Tetragonal Na3MoO4 from first principles

Na3MoO4 was built from K3CrO4 (I-42m) by replacing K by Na, then replacing Cr by Mo.

The geometry is from PBEsol (VASP, 520 eV cutoff) under symmetry constraints. Single-point runs followed with the hybrid HSE06 (VASP) and TASK (VASP).

Computing times, on virtual CPUs of a shared Intel Xeon server
Method | k-points | One run
PBEsol (VASP) | 8×8×8 | not given
TASK (VASP) | 8×8×8 | not given
HSE06 (VASP) | 5×5×5 | not given
PBEsol+DMFT (w2dynamics) | 8×8×8 | 31 min on 8 CPUs
One run is the wall time to compute the 8-atom cell from scratch, at fixed geometry with those k-points, plus any analysis of its bands, orbitals and charges, which differs between methods. DMFT's k-points and times are for primitive cells, which can have fewer atoms, and one run covers its bands and all the iterations of its loop.

The cell's proportions changed by 29% as it relaxed. TASK is a meta-GGA for band gaps, whose exchange depends strongly on the kinetic energy density, with LDA correlation. Bulk Na3MoO4 was computed with parallel spins. At its relaxed geometry under PBEsol, one antiparallel start ends within 15 meV per magnetic atom, so the true order is left open.

The crystal is tetragonal (I-42m). Its primitive cell in POSCAR format:
Na3MoO4
1.0
-2.7469 2.7469 3.9761
2.7469 -2.7469 3.9761
2.7469 2.7469 -3.9761
O Na Mo
4 3 1
Direct
0.6108 0.6108 0.4233
0.3892 0.8125 0
0.1875 0.1875 0.5767
0.8125 0.3892 0
0 0 0
0.75 0.25 0.5
0.25 0.75 0.5
0.5 0.5 0

Na has 4 O at 2.30 to 2.38 Å; Mo has 4 O at 1.83 Å.

Property | PBEsol | HSE06 | TASK
Band gap (eV) | 0.20 | 1.94 | 1.39
Formation energy (eV/atom) | −1.842 | n/a | n/a
Spin moment per atom (μB) | 0.12 | 0.12 | 0.12
Volume per atom (Å³) | 15.00 | n/a | n/a

The PBEsol gap is so narrow that the bands may be crossed or inverted. r2SCAN in the program VASP has no result, as it relaxes the parent to another structure. The machine-learned potential PET-OMat-S has no result, as its cell changes shape by over a third as it relaxes. Dynamical mean-field theory (PBEsol+DMFT in w2dynamics; U = 3.7 eV and J = 0.53 eV on Mo d; a static U of 8 eV on O p) describes the paramagnet at 600 K. Such results depend on U and J, and a gap is typically 0.6 eV off. The paramagnet is an insulator, whose states are 63% Mo d just below the gap and 65% just above. It has a gap of about 0.8 eV and unscreened d moments of up to 0.8 μB.